Relaxed structures: Si4CSn3

A uniaxial stress strained Si4CSn3 along [010]. Positive strain is tensile. Indices refer to the conventional cell of the ordered crystal (Pm). The atoms and the rest of the lattice relaxed, so that the only stress is the imposed one.

Si4CSn3 (Pm), relaxed in LDA (CP2K):
{"group": "Pm", "cell": {"a": 5.568, "b": 3.812, "c": 7.905, "beta": 90.62}, "sites": [["C", "1a", 0.7221, 0, 0.2182], ["Si", "1a", 0.518, 0, 0.0263], ["Si", "1a", 0.7663, 0, 0.7783], ["Si", "1b", 0.0109, 0.5, 0.7801], ["Si", "1b", 0.2763, 0.5, 0.0051], ["Sn", "1a", 0.5573, 0, 0.4739], ["Sn", "1b", 0.2131, 0.5, 0.4998], ["Sn", "1b", 0.9359, 0.5, 0.2183]]}

Si4CSn3 (Pm), +1% uniaxial strain along [010], relaxed in r2SCAN (VASP):
{"group": "Pm", "cell": {"a": 5.634, "b": 3.908, "c": 8.021, "beta": 90.61}, "sites": [["C", "1a", 0.721, 0, 0.2157], ["Si", "1a", 0.5169, 0, 0.0248], ["Si", "1a", 0.7693, 0, 0.7794], ["Si", "1b", 0.0099, 0.5, 0.7826], ["Si", "1b", 0.2784, 0.5, 0.0045], ["Sn", "1a", 0.5582, 0, 0.4738], ["Sn", "1b", 0.2121, 0.5, 0.5019], ["Sn", "1b", 0.9342, 0.5, 0.2172]]}

Si4CSn3 (Pm), +1% uniaxial strain along [010], relaxed in PBEsol (VASP):
{"group": "Pm", "cell": {"a": 5.635, "b": 3.759, "c": 8.208, "beta": 90.66}, "sites": [["C", "1a", 0.7206, 0, 0.2137], ["Si", "1a", 0.5204, 0, 0.0271], ["Si", "1a", 0.7591, 0, 0.786], ["Si", "1b", 0.0081, 0.5, 0.7846], ["Si", "1b", 0.2769, 0.5, 0.0013], ["Sn", "1a", 0.5808, 0, 0.4739], ["Sn", "1b", 0.196, 0.5, 0.5025], ["Sn", "1b", 0.9381, 0.5, 0.2109]]}

Si4CSn3 (Pm), +1% uniaxial strain along [010], relaxed in LDA (CP2K):
{"group": "Pm", "cell": {"a": 5.552, "b": 3.849, "c": 7.884, "beta": 90.58}, "sites": [["C", "1a", 0.7223, 0, 0.2185], ["Si", "1a", 0.5174, 0, 0.0263], ["Si", "1a", 0.7678, 0, 0.7779], ["Si", "1b", 0.0109, 0.5, 0.7802], ["Si", "1b", 0.2775, 0.5, 0.0054], ["Sn", "1a", 0.5553, 0, 0.4739], ["Sn", "1b", 0.2143, 0.5, 0.4995], ["Sn", "1b", 0.9345, 0.5, 0.2183]]}

Si4CSn3 (Pm), +2% uniaxial strain along [010], relaxed in r2SCAN (VASP):
{"group": "Pm", "cell": {"a": 5.621, "b": 3.947, "c": 7.99, "beta": 90.58}, "sites": [["C", "1a", 0.7214, 0, 0.2161], ["Si", "1a", 0.5162, 0, 0.0247], ["Si", "1a", 0.7709, 0, 0.7788], ["Si", "1b", 0.0099, 0.5, 0.7827], ["Si", "1b", 0.2794, 0.5, 0.0051], ["Sn", "1a", 0.556, 0, 0.4737], ["Sn", "1b", 0.2136, 0.5, 0.5016], ["Sn", "1b", 0.9325, 0.5, 0.2174]]}

Si4CSn3 (Pm), +2% uniaxial strain along [010], relaxed in PBEsol (VASP):
{"group": "Pm", "cell": {"a": 5.634, "b": 3.796, "c": 8.136, "beta": 90.66}, "sites": [["C", "1a", 0.7209, 0, 0.2149], ["Si", "1a", 0.5195, 0, 0.0266], ["Si", "1a", 0.7618, 0, 0.7838], ["Si", "1b", 0.0088, 0.5, 0.7838], ["Si", "1b", 0.2776, 0.5, 0.0024], ["Sn", "1a", 0.5738, 0, 0.4739], ["Sn", "1b", 0.2009, 0.5, 0.502], ["Sn", "1b", 0.9366, 0.5, 0.2125]]}

Si4CSn3 (Pm), +2% uniaxial strain along [010], relaxed in LDA (CP2K):
{"group": "Pm", "cell": {"a": 5.534, "b": 3.887, "c": 7.859, "beta": 90.54}, "sites": [["C", "1a", 0.7226, 0, 0.2188], ["Si", "1a", 0.5168, 0, 0.0262], ["Si", "1a", 0.7692, 0, 0.7772], ["Si", "1b", 0.0108, 0.5, 0.7802], ["Si", "1b", 0.2785, 0.5, 0.0059], ["Sn", "1a", 0.553, 0, 0.4738], ["Sn", "1b", 0.216, 0.5, 0.4992], ["Sn", "1b", 0.9332, 0.5, 0.2187]]}

Si4CSn3 (Pm), +3% uniaxial strain along [010], relaxed in r2SCAN (VASP):
{"group": "Pm", "cell": {"a": 5.603, "b": 3.985, "c": 7.963, "beta": 90.54}, "sites": [["C", "1a", 0.7216, 0, 0.2165], ["Si", "1a", 0.5157, 0, 0.0246], ["Si", "1a", 0.7723, 0, 0.778], ["Si", "1b", 0.0098, 0.5, 0.7826], ["Si", "1b", 0.2801, 0.5, 0.0054], ["Sn", "1a", 0.5536, 0, 0.4736], ["Sn", "1b", 0.2158, 0.5, 0.5014], ["Sn", "1b", 0.9313, 0.5, 0.2179]]}

Si4CSn3 (Pm), +3% uniaxial strain along [010], relaxed in PBEsol (VASP):
{"group": "Pm", "cell": {"a": 5.63, "b": 3.833, "c": 8.074, "beta": 90.61}, "sites": [["C", "1a", 0.7212, 0, 0.2158], ["Si", "1a", 0.5188, 0, 0.0262], ["Si", "1a", 0.7646, 0, 0.7818], ["Si", "1b", 0.0096, 0.5, 0.7834], ["Si", "1b", 0.2785, 0.5, 0.0034], ["Sn", "1a", 0.5673, 0, 0.4739], ["Sn", "1b", 0.2049, 0.5, 0.5015], ["Sn", "1b", 0.9351, 0.5, 0.2139]]}

Si4CSn3 (Pm), +3% uniaxial strain along [010], relaxed in LDA (CP2K):
{"group": "Pm", "cell": {"a": 5.516, "b": 3.925, "c": 7.836, "beta": 90.52}, "sites": [["C", "1a", 0.723, 0, 0.2189], ["Si", "1a", 0.5162, 0, 0.026], ["Si", "1a", 0.7703, 0, 0.7764], ["Si", "1b", 0.0104, 0.5, 0.7803], ["Si", "1b", 0.2794, 0.5, 0.0063], ["Sn", "1a", 0.5506, 0, 0.4736], ["Sn", "1b", 0.2178, 0.5, 0.4992], ["Sn", "1b", 0.9323, 0.5, 0.2192]]}

Si4CSn3 (Pm), +3% uniaxial strain along [010], other dimensions held, relaxed in r2SCAN (VASP):
{"group": "Pm", "cell": {"a": 5.648, "b": 3.985, "c": 8.04, "beta": 90.62}, "sites": [["C", "1a", 0.721, 0, 0.2161], ["Si", "1a", 0.5164, 0, 0.0248], ["Si", "1a", 0.7719, 0, 0.7785], ["Si", "1b", 0.0103, 0.5, 0.7825], ["Si", "1b", 0.2792, 0.5, 0.0052], ["Sn", "1a", 0.5543, 0, 0.473], ["Sn", "1b", 0.2144, 0.5, 0.5018], ["Sn", "1b", 0.9324, 0.5, 0.218]]}

Si4CSn3 (Pm), +3% uniaxial strain along [010], other dimensions held, relaxed in PBEsol (VASP):
{"group": "Pm", "cell": {"a": 5.651, "b": 3.833, "c": 8.224, "beta": 90.66}, "sites": [["C", "1a", 0.7207, 0, 0.2142], ["Si", "1a", 0.5198, 0, 0.0267], ["Si", "1a", 0.7626, 0, 0.7836], ["Si", "1b", 0.0092, 0.5, 0.784], ["Si", "1b", 0.2776, 0.5, 0.0026], ["Sn", "1a", 0.5727, 0, 0.4729], ["Sn", "1b", 0.2009, 0.5, 0.5026], ["Sn", "1b", 0.9366, 0.5, 0.2134]]}

Si4CSn3 (Pm), +3% uniaxial strain along [010], other dimensions held, relaxed in LDA (CP2K):
{"group": "Pm", "cell": {"a": 5.568, "b": 3.925, "c": 7.906, "beta": 90.62}, "sites": [["C", "1a", 0.7222, 0, 0.2186], ["Si", "1a", 0.517, 0, 0.0262], ["Si", "1a", 0.7702, 0, 0.7769], ["Si", "1b", 0.0111, 0.5, 0.7801], ["Si", "1b", 0.2783, 0.5, 0.0062], ["Sn", "1a", 0.5512, 0, 0.4732], ["Sn", "1b", 0.2169, 0.5, 0.4994], ["Sn", "1b", 0.9331, 0.5, 0.2193]]}
